Relaxed structures: Bi2Sb2S3Te3

Sheets with different numbers of (100) layers were taken from layered Bi2Sb2S3Te3, stacked as in the bulk. Indices refer to the conventional cell of the ordered crystal (Cm). Each sheet stands free in vacuum, and its atoms and in-plane lattice relaxed.

A sheet of Bi2Sb2S3Te3 (Cm), 1 layer, relaxed in PBE+D3(BJ) (VASP):
10
Lattice="7.132 0 0 0 4.1224 0 0 0 20.1923" pbc="T T F"
Te 4.801 0 6.461
S 1.17 2.061 6.742
Sb 2.258 0 8.118
Sb 6.097 2.061 8.166
S 0.02 0 9.987
Te 3.574 2.061 10.008
Bi 1.056 2.061 11.888
Bi 4.847 0 12.089
S 5.955 2.061 13.506
Te 2.316 0 13.732

A sheet of Bi2Sb2S3Te3 (Cm), 2 layers, relaxed in PBE+D3(BJ) (VASP):
20
Lattice="7.1442 0 0 0 4.1304 0 0 0 29.8399" pbc="T T F"
Te 4.812 0 6.43
S 1.19 2.065 6.732
Sb 2.269 0 8.107
Sb 6.109 2.065 8.125
S 0.024 0 9.93
Te 3.603 2.065 10.003
Bi 1.043 2.065 11.812
Bi 4.861 0 12.095
S 5.992 2.065 13.5
Te 2.286 0 13.676
Te 3.777 2.065 16.168
S 0.086 0 16.402
Sb 1.201 2.065 17.766
Sb 5.065 0 17.888
Te 2.499 0 19.662
S 6.101 2.065 19.686
Bi 0 0 21.576
Bi 3.793 2.065 21.743
S 4.89 0 23.16
Te 1.267 2.065 23.407
